Relaxed structures: Pt5Ag7

One point defect at a time was put into Pt5Ag7: Pt-on-Ag antisite (site 3 of 7); O interstitial. The perfect cell has 36 atoms. Its lattice was held, and the atoms relaxed.

A neutral Pt-on-Ag antisite (site 3 of 7) in Pt5Ag7 (Pm), 36-atom cell, relaxed in r2SCAN:
36
Lattice="-8.0547 0 0.0068 0 8.4338 0 0.1241 0 -8.6205" pbc="T T T"
Ag -3.91 0 -8.569
Ag -3.908 2.802 -8.575
Ag -3.908 5.632 -8.575
Pt -6.037 1.402 -7.216
Ag -1.877 1.402 -7.156
Pt -6.021 4.217 -7.245
Ag -1.89 4.217 -7.16
Pt -6.037 7.032 -7.216
Ag -1.877 7.032 -7.156
Pt -7.9 0 -5.718
Ag -4.03 0 -5.737
Ag -7.934 2.813 -5.681
Ag -4.033 2.811 -5.747
Ag -7.934 5.62 -5.681
Ag -4.033 5.623 -5.747
Ag -1.956 1.4 -4.345
Ag -1.972 4.217 -4.329
Ag -1.956 7.034 -4.345
Ag -5.961 1.407 -4.202
Ag -5.961 4.217 -4.198
Ag -5.961 7.027 -4.202
Pt -0.014 0 -2.879
Pt -3.878 0 -2.782
Pt -3.88 2.803 -2.795
Pt -0.018 2.821 -2.83
Pt -3.88 5.631 -2.795
Pt -0.018 5.613 -2.83
Ag -5.996 4.217 -1.453
Ag -6.017 1.405 -1.443
Pt -1.95 1.405 -1.411
Pt -1.967 4.217 -1.403
Ag -6.017 7.029 -1.443
Pt -1.95 7.029 -1.411
Pt -0.01 0 -0.004
Pt -0.005 2.823 -0.004
Pt -0.005 5.611 -0.004

A neutral Pt-on-Ag antisite (site 3 of 7) in Pt5Ag7 (Pm), 36-atom cell, relaxed in PBEsol:
36
Lattice="-7.9748 0 -0.0051 0 8.3673 0 0.1102 0 -8.5326" pbc="T T T"
Ag -3.885 0 -8.49
Pt 0.104 0 -8.531
Ag -3.883 2.781 -8.496
Ag -3.883 5.586 -8.496
Pt -5.962 4.184 -7.168
Pt -5.977 1.391 -7.141
Ag -1.875 1.391 -7.087
Ag -1.886 4.184 -7.092
Pt -5.977 6.976 -7.141
Ag -1.875 6.976 -7.087
Pt -7.837 0 -5.673
Ag -3.985 0 -5.681
Ag -3.987 2.788 -5.689
Ag -3.987 5.579 -5.689
Ag -7.872 2.791 -5.641
Ag -7.872 5.576 -5.641
Ag -1.941 1.389 -4.296
Ag -1.955 4.184 -4.282
Ag -1.941 6.978 -4.296
Ag -5.912 1.396 -4.181
Ag -5.913 4.184 -4.181
Ag -5.912 6.971 -4.181
Pt -3.858 0 -2.769
Pt -0.014 0 -2.841
Pt -3.86 2.782 -2.78
Pt -0.016 2.797 -2.8
Pt -3.86 5.586 -2.78
Pt -0.016 5.57 -2.8
Ag -5.957 1.393 -1.433
Pt -1.939 1.394 -1.401
Ag -5.939 4.184 -1.443
Pt -1.953 4.184 -1.396
Ag -5.957 6.974 -1.433
Pt -1.939 6.973 -1.401
Pt -0.001 2.799 -0.002
Pt -0.001 5.568 -0.002

A neutral O interstitial in Pt5Ag7 (Pm), 36-atom cell, relaxed in r2SCAN:
37
Lattice="-8.0547 0 0.0068 0 8.4338 0 0.1241 0 -8.6205" pbc="T T T"
Ag -3.852 0 -8.581
Pt -6.113 4.217 -7.348
Pt -5.982 1.403 -7.25
Ag -1.728 4.217 -7.156
Pt -5.982 7.031 -7.25
Ag -1.833 1.396 -7.146
O -4.113 4.217 -7.07
Ag -1.833 7.038 -7.146
Ag -3.991 0 -5.755
Ag -7.865 0 -5.703
Ag -7.87 2.799 -5.677
Ag -7.87 5.634 -5.677
Ag -3.937 2.667 -5.558
Ag -3.937 5.767 -5.558
Ag -1.864 1.382 -4.312
Ag -1.887 4.217 -4.322
Ag -1.864 7.052 -4.312
Ag -5.934 1.392 -4.182
Ag -5.9 4.217 -4.205
Ag -5.934 7.042 -4.182
Pt -7.991 0 -2.829
Pt -3.843 0 -2.809
Pt -7.993 2.809 -2.841
Pt -3.817 2.803 -2.797
Pt -7.993 5.625 -2.841
Pt -3.817 5.63 -2.797
Ag -5.937 4.217 -1.472
Ag -5.958 1.404 -1.443
Pt -1.886 1.382 -1.438
Pt -1.882 4.217 -1.441
Ag -5.958 7.03 -1.443
Pt -1.886 7.052 -1.438
Ag -3.901 2.713 -0.068
Ag -3.901 5.721 -0.068
Pt -8.018 0 -0.005
Pt -8.05 2.779 -0.024
Pt -8.05 5.654 -0.024

A neutral O interstitial in Pt5Ag7 (Pm), 36-atom cell, relaxed in PBEsol:
37
Lattice="-7.9748 0 -0.0051 0 8.3673 0 0.1102 0 -8.5326" pbc="T T T"
Ag -3.824 0 -8.501
Pt -6.062 4.184 -7.256
Pt -5.917 1.394 -7.17
Pt -5.917 6.973 -7.17
Ag -1.829 1.387 -7.08
Ag -1.721 4.184 -7.09
Ag -1.829 6.981 -7.08
O -4.072 4.184 -7.009
Ag -7.803 0 -5.662
Ag -3.943 0 -5.694
Ag -7.813 2.774 -5.632
Ag -7.813 5.593 -5.632
Ag -3.894 2.651 -5.515
Ag -3.894 5.716 -5.515
Ag -1.851 1.371 -4.264
Ag -1.878 4.184 -4.278
Ag -1.851 6.997 -4.264
Ag -5.884 1.381 -4.164
Ag -5.852 4.184 -4.19
Ag -5.884 6.986 -4.164
Pt -7.909 0 -2.809
Pt -3.82 0 -2.792
Pt -7.915 2.789 -2.819
Pt -3.799 2.78 -2.78
Pt -7.915 5.578 -2.819
Pt -3.799 5.587 -2.78
Ag -5.881 4.184 -1.458
Ag -5.9 1.391 -1.436
Pt -1.873 1.372 -1.428
Pt -1.877 4.184 -1.429
Ag -5.9 6.976 -1.436
Pt -1.873 6.996 -1.428
Ag -3.871 2.693 -0.071
Ag -3.871 5.675 -0.071
Pt -7.929 0 -0.011
Pt -7.961 2.758 -0.035
Pt -7.961 5.609 -0.035
